Relaxed structures: BiAlO3

A uniaxial stress strained BiAlO3 along [11-20]. Positive strain is tensile. Indices refer to the conventional cell of the ordered crystal (R3m). The atoms and the rest of the lattice relaxed, so that the only stress is the imposed one.

BiAlO3 (R3m), unstable to distortion according to a learned potential, relaxed in PBE (Quantum ESPRESSO):
{"group": "R3m", "cell": {"a": 5.412, "c": 6.789}, "sites": [["Al", "3a", 0, 0, 0.9489], ["Bi", "3a", 0, 0, 0.505], ["O", "9b", 0.0104, 0.5052, 0.4244]]}

BiAlO3 (R3m), -0.75% uniaxial strain along [11-20], relaxed in PBE (Quantum ESPRESSO):
{"group": "Cm", "cell": {"a": 5.472, "b": 5.372, "c": 3.898, "beta": 91.36}, "sites": [["Al", "2a", 0.4477, 0.5, 0.0484], ["Bi", "2a", 0.0013, 0.5, 0.4889], ["O", "2a", 0.4199, 0.5, 0.5672], ["O", "4b", 0.1792, 0.2566, 0.0842]]}

BiAlO3 (R3m), +0.75% uniaxial strain along [11-20], relaxed in PBE (Quantum ESPRESSO):
{"group": "Cm", "cell": {"a": 5.524, "b": 5.453, "c": 3.827, "beta": 91.22}, "sites": [["Al", "2a", 0.4503, 0.5, 0.0527], ["Bi", "2a", 0.008, 0.5, 0.5005], ["O", "2a", 0.4186, 0.5, 0.5637], ["O", "4b", 0.1751, 0.2588, 0.078]]}

BiAlO3 (R3m), +1.5% uniaxial strain along [11-20], relaxed in PBE (Quantum ESPRESSO):
{"group": "Cm", "cell": {"a": 5.55, "b": 5.494, "c": 3.797, "beta": 91.13}, "sites": [["Al", "2a", 0.4519, 0.5, 0.0541], ["Bi", "2a", 0.0109, 0.5, 0.5063], ["O", "2a", 0.418, 0.5, 0.5624], ["O", "4b", 0.1732, 0.2598, 0.075]]}

BiAlO3 (R3m), +1.5% uniaxial strain along [11-20], other dimensions held, relaxed in PBE (Quantum ESPRESSO):
{"group": "Cm", "cell": {"a": 5.5, "b": 5.494, "c": 3.858, "beta": 91.29}, "sites": [["Al", "2a", 0.4504, 0.5, 0.0516], ["Bi", "2a", 0.0066, 0.5, 0.4933], ["O", "2a", 0.4189, 0.5, 0.5654], ["O", "4b", 0.1757, 0.2587, 0.0813]]}
